Relaxed structures: InGaO3

The amount of Mo in InGaO3 was varied, by putting it in place of one In atom in cells of 40 and 20 atoms. In each cell the atoms and the lattice relaxed.

InGaO3 (R3c), relaxed in PBEsol (Quantum ESPRESSO):
{"group": "R3c", "cell": {"a": 5.257, "c": 13.785}, "sites": [["Ga", "6a", 0, 0, 0.3544], ["In", "6a", 0, 0, 0.1364], ["O", "18b", 0.0547, 0.3519, 0.9198]]}

Mo substituting for In in InGaO3 (R3c), 12.5% Mo, spin-polarized, relaxed in PBEsol (Quantum ESPRESSO):
{"group": "R3", "cell": {"a": 10.515, "c": 13.789}, "sites": [["Ga", "3a", 0, 0, 0.1429], ["Ga", "3a", 0, 0, 0.6444], ["Ga", "9b", 0.0005, 0.4996, 0.6467], ["Ga", "9b", 0.0022, 0.5005, 0.1446], ["In", "3a", 0, 0, 0.8626], ["In", "9b", 0.001, 0.501, 0.3631], ["In", "9b", 0.1671, 0.8311, 0.1971], ["Mo", "3a", 0, 0, 0.3525], ["O", "9b", 0.0265, 0.85, 0.0818], ["O", "9b", 0.0267, 0.3488, 0.0815], ["O", "9b", 0.0273, 0.6748, 0.5803], ["O", "9b", 0.0286, 0.177, 0.5808], ["O", "9b", 0.1486, 0.473, 0.5806], ["O", "9b", 0.1548, 0.6752, 0.0794], ["O", "9b", 0.1549, 0.0148, 0.2502], ["O", "9b", 0.1588, 0.1388, 0.7464]]}

Mo substituting for In in InGaO3 (R3c), 25% Mo, spin-polarized, relaxed in PBEsol (Quantum ESPRESSO):
20
Lattice="2.6273 4.5506 0 5.2545 0 0 -2.6273 1.5169 -9.2026" pbc="T T T"
Ga 2.627 4.551 -8.982
O 0.639 1.61 -8.056
O 3.702 3.192 -8.056
O 0.914 4.299 -8.056
In 2.627 1.517 -7.319
Ga 0 3.034 -6.563
O -1.07 1.673 -5.73
O 1.713 2.788 -5.73
O 4.611 4.64 -5.73
In 2.627 4.551 -5.002
Ga 2.627 1.517 -4.269
O 0.909 1.271 -3.42
O 3.274 3.128 -3.42
O 6.327 4.702 -3.42
In 5.255 3.034 -2.71
Ga 2.627 4.551 -1.981
O 4.54 1.598 -1.107
O 1.601 3.133 -1.107
O 4.369 4.371 -1.107
Mo 2.627 1.517 -0.26
